Relaxed structures: CdSnS3

Films of CdSnS3 with (11-20) faces were cut to different thicknesses. Each has the bulk's composition, and bare surfaces. Indices refer to the conventional cell of the ordered crystal (R-3). The in-plane lattice was held at the bulk's, and all atoms relaxed.

The (11-20) surface of CdSnS3 (R-3), 6.6 Å film, relaxed in PBE (GPAW):
20
Lattice="9.7309 0.0006 0 -0.7108 7.092 0 0 0 18.9722" pbc="T T F"
S 0.949 4.096 6.561
S 4.674 5.162 6.571
S 8.383 0.54 6.71
Cd 8.753 5.481 7.554
Sn 2.583 5.487 7.861
Sn 5.665 6.935 7.917
S 4.216 0.937 8.204
Cd -0.211 2.37 8.207
S 7.231 3.743 8.693
S 0.676 6.614 9.183
S 3.123 4.025 9.789
S 6.299 6.896 10.279
Cd 4.721 1.177 10.765
S 0.294 2.609 10.768
Sn 7.865 3.704 11.055
Sn 1.216 5.152 11.111
Cd 4.777 5.157 11.418
S 5.858 3.007 12.263
S 8.856 5.476 12.402
S 2.85 6.542 12.411

The (11-20) surface of CdSnS3 (R-3), 9.9 Å film, relaxed in PBE (GPAW):
30
Lattice="9.7309 0.0006 0 -0.7108 7.092 0 0 0 22.2845" pbc="T T F"
S 1.237 3.954 6.366
S 8.314 0.392 6.687
S 4.697 5.196 6.697
Cd 9.405 2.549 7.684
Sn 6.128 0.154 7.761
Sn 2.53 5.28 7.89
S 3.839 0.928 8.043
Cd 8.119 5.678 8.545
S 7.13 3.354 8.779
S 0.661 6.214 9.38
S 3.436 4.377 10.15
S 6.336 7.032 10.058
S 0.618 2.347 10.179
Cd 3.606 1.746 10.471
Sn 7.91 2.494 11.009
Sn 1.11 4.599 11.276
Cd 5.414 5.347 11.813
S 5.584 2.716 12.135
S 8.402 4.746 12.105
S 2.684 0.061 12.226
S 8.359 0.879 12.905
S 1.89 3.739 13.506
Cd 0.901 1.415 13.74
S 5.181 6.165 14.241
Sn 6.49 1.812 14.395
Sn 2.892 6.938 14.524
Cd -0.385 4.544 14.601
S 4.323 1.897 15.588
S 0.706 6.7 15.598
S 7.783 3.138 15.918

The (11-20) surface of CdSnS3 (R-3), 13.2 Å film, relaxed in PBE (GPAW):
40
Lattice="9.7309 0.0006 0 -0.7108 7.092 0 0 0 25.5968" pbc="T T F"
S 1.391 3.769 6.343
S 8.398 0.366 6.596
S 4.851 5.316 6.701
Cd -0.136 2.38 7.739
Sn 6.25 0.314 7.806
Sn 2.658 5.186 7.824
S 3.91 0.841 8.23
Cd 8.164 5.448 8.214
S 7.166 3.158 8.766
S 0.661 6.09 9.156
S 3.399 4.166 10.047
S 6.615 6.901 10.007
S 0.627 2.255 10.263
Cd 3.639 1.472 10.7
Sn 7.953 2.236 11.047
Sn 1.101 4.666 11.211
Cd 5.431 5.046 11.341
S 8.373 4.631 11.924
S 5.645 2.437 12.134
S 1.68 6.971 12.29
S 2.119 3.667 13.307
S 8.596 1.11 13.463
S 5.158 6.007 13.672
Cd 8.099 5.593 14.255
Sn 2.698 5.973 14.386
Sn 6.288 1.31 14.55
Cd 0.871 2.074 14.896
S 3.883 1.291 15.334
S 0.4 6.473 15.549
S 6.915 3.738 15.59
S 3.138 4.548 16.441
S 7.075 0.389 16.831
S 0.6 2.705 17.367
Cd 5.366 5.19 17.383
Sn 7.991 3.233 17.79
Sn 1.142 5.453 17.773
Cd 4.646 1.166 17.858
S 8.679 5.323 18.896
S 5.843 3.181 19.001
S 2.409 6.869 19.253
